Relaxed structures: ZrSn2PtSe8

Shear strain was applied to ZrSn2PtSe8 between [001] and [010]. The strain is the decrease of the right angle between them, in hundredths of a radian. Indices refer to the conventional cell of the ordered crystal (C2/m). On the hexagonal axes of the simpler crystal in which Zr and Sn aren't told apart, [010] is of the type <11-20>. Only the atoms relaxed in the strained cells.

ZrSn2PtSe8 (C2/m), +1.5% shear strain between [001] and [010], relaxed in r2SCAN (VASP):
{"group": "P-1", "cell": {"a": 7.47, "b": 7.592, "c": 7.648, "alpha": 60.99, "beta": 60.84, "gamma": 61.61}, "sites": [["Pt", "1a", 0, 0, 0], ["Se", "2i", 0.2287, 0.7601, 0.2429], ["Se", "2i", 0.2325, 0.7711, 0.7664], ["Se", "2i", 0.235, 0.2434, 0.7599], ["Se", "2i", 0.2655, 0.2487, 0.2435], ["Sn", "1b", 0, 0, 0.5], ["Sn", "1c", 0, 0.5, 0], ["Zr", "1d", 0.5, 0, 0]]}

ZrSn2PtSe8 (C2/m), +1.5% shear strain between [001] and [010], relaxed in PBEsol (VASP):
{"group": "P-1", "cell": {"a": 7.3, "b": 7.528, "c": 7.553, "alpha": 91.74, "beta": 118.62, "gamma": 118.28}, "sites": [["Pt", "1a", 0, 0, 0], ["Se", "2i", 0.0056, 0.2284, 0.7664], ["Se", "2i", 0.0102, 0.2472, 0.246], ["Se", "2i", 0.476, 0.2457, 0.247], ["Se", "2i", 0.4818, 0.248, 0.7581], ["Sn", "1c", 0, 0.5, 0], ["Sn", "1f", 0.5, 0, 0.5], ["Zr", "1d", 0.5, 0, 0]]}

ZrSn2PtSe8 (C2/m), +3% shear strain between [001] and [010], relaxed in r2SCAN (VASP):
{"group": "P-1", "cell": {"a": 7.471, "b": 7.564, "c": 7.629, "alpha": 91.61, "beta": 118.9, "gamma": 118.01}, "sites": [["Pt", "1a", 0, 0, 0], ["Se", "2i", 0.0022, 0.2437, 0.2403], ["Se", "2i", 0.0034, 0.7735, 0.236], ["Se", "2i", 0.4684, 0.2398, 0.2428], ["Se", "2i", 0.4935, 0.2512, 0.7591], ["Sn", "1c", 0, 0.5, 0], ["Sn", "1f", 0.5, 0, 0.5], ["Zr", "1d", 0.5, 0, 0]]}

ZrSn2PtSe8 (C2/m), +3% shear strain between [001] and [010], relaxed in PBEsol (VASP):
{"group": "P-1", "cell": {"a": 7.3, "b": 7.501, "c": 7.525, "alpha": 92.18, "beta": 118.24, "gamma": 117.9}, "sites": [["Pt", "1a", 0, 0, 0], ["Se", "2i", 0.0032, 0.2258, 0.7639], ["Se", "2i", 0.007, 0.2475, 0.2462], ["Se", "2i", 0.4725, 0.2456, 0.2469], ["Se", "2i", 0.4848, 0.251, 0.7612], ["Sn", "1c", 0, 0.5, 0], ["Sn", "1f", 0.5, 0, 0.5], ["Zr", "1d", 0.5, 0, 0]]}

ZrSn2PtSe8 (C2/m), +4.5% shear strain between [001] and [010], relaxed in r2SCAN (VASP):
{"group": "P-1", "cell": {"a": 7.472, "b": 7.536, "c": 7.6, "alpha": 92.04, "beta": 118.52, "gamma": 117.63}, "sites": [["Pt", "1a", 0, 0, 0], ["Se", "2i", 0.0007, 0.756, 0.7596], ["Se", "2i", 0.0056, 0.7759, 0.2383], ["Se", "2i", 0.4651, 0.2397, 0.2427], ["Se", "2i", 0.496, 0.2538, 0.7618], ["Sn", "1c", 0, 0.5, 0], ["Sn", "1f", 0.5, 0, 0.5], ["Zr", "1d", 0.5, 0, 0]]}

ZrSn2PtSe8 (C2/m), +4.5% shear strain between [001] and [010], relaxed in PBEsol (VASP):
{"group": "P-1", "cell": {"a": 7.301, "b": 7.474, "c": 7.498, "alpha": 92.62, "beta": 117.86, "gamma": 117.51}, "sites": [["Pt", "1a", 0, 0, 0], ["Se", "2i", 0.0008, 0.2232, 0.7614], ["Se", "2i", 0.0038, 0.2477, 0.2463], ["Se", "2i", 0.4691, 0.2455, 0.2469], ["Se", "2i", 0.4877, 0.254, 0.7642], ["Sn", "1c", 0, 0.5, 0], ["Sn", "1f", 0.5, 0, 0.5], ["Zr", "1d", 0.5, 0, 0]]}
